Crystal record: NaAsVO4 (R-3)

The starting structure is that of NaNiAsO4 (R-3), with Ni replaced by V.

VASP relaxed the atoms and the lattice in PBE+U, with PBE PAW potentials (O, Na_pv, V_pv, As), a 520 eV cutoff, Gaussian smearing of 0.05 eV, U = 3.25 eV on V d and 5×5×5 k-points along the computed cell's own vectors. r2SCAN was run once at that geometry, with no U, from the same starting spins. The spins are collinear and spin–orbit coupling is left out, so no moment has an orbital part. An atom's moment is the part within a sphere round it, so the atoms' moments needn't add up to the cell's. In a test, such moments on V to Ni lay typically 0.2 to 0.4 μB from measured ordered moments. In a test, a search of spin orders like the one below ended with antiparallel spins for three in four known antiferromagnets, and with parallel ones for seven in eight ferromagnets.

Computing times, on virtual CPUs of a shared Intel Xeon server
Method | k-points | Work | Runs | Total CPU time
PBE+U (VASP) | 5×5×5 | 1 cell of 14 atoms, relaxed | 8 | 3.3 h
r2SCAN (VASP) | 5×5×5 | 1 cell of 14 atoms, fixed geometry | 1 | 22 min
A total includes any relaxation, mostly from another method's geometry, and further runs for band edges, spin states, other properties or references, whose cells and meshes can differ.

The PBE+U formation energy is against the pure elements, each relaxed by the same method but with no U on V. It includes the fitted corrections of Wang et al. (2021) that the Materials Project uses: −0.687 eV for each O and −1.700 eV for each V. In a test on known compounds, such values lay typically 0.05 eV per atom from measured enthalpies, and over 0.18 in one case of ten. It doesn't show whether the crystal is stable against other compounds.

Net spin moment of the 14-atom cell: PBE+U gives 0.00 μB, r2SCAN gives 0.00 μB
Formation energy: PBE+U gives −2.032 eV/atom
Volume: PBE+U gives 14.66 Å³ per atom

In PBE+U the state given has antiparallel spins that cancel, and a gap at the computed k-points. Its spins started with sizes of 3 μB on V. The crystal was first relaxed from a start with parallel spins, and two other patterns of signs were then tried at that geometry. The lower lay 193 meV per atom of V below the first state, so it was relaxed in its turn and is the one given. The first had parallel spins, with a net moment of 6.00 μB for this cell. An order that wasn't tried may lie lower. The relaxation kept the symmetry of the atoms and their starting spins. Any distortions of under 0.02 Å were then averaged out.

The crystal is trigonal (R-3). Its 14-atom cell in POSCAR format:
NaAsVO4
1.0
5.1212 0 0
-2.5606 -4.4351 0
0 2.9567 -9.0343
O Na V As
8 2 2 2
Direct
0.8696 0.7393 0.6089
0.1304 0.2607 0.3911
0.2694 0.8923 0.857
0.7306 0.1077 0.143
0.9648 0.2342 0.857
0.6228 0.5876 0.857
0.3772 0.4124 0.143
0.0352 0.7658 0.143
0.2127 0.4254 0.6381
0.7873 0.5746 0.3619
0.3357 0.6714 0.0072
0.6643 0.3286 0.9928
0.9317 0.8634 0.7952
0.0683 0.1366 0.2048

Spin moments in μB, in the same order of atoms:
PBE+U: 0.00 0.00 0.00 0.00 0.00 0.00 0.00 0.00 0.00 0.00 2.62 −2.62 0.00 0.00
r2SCAN: 0.00 0.00 0.00 0.00 0.00 0.00 0.00 0.00 0.00 0.00 2.49 −2.49 0.00 0.00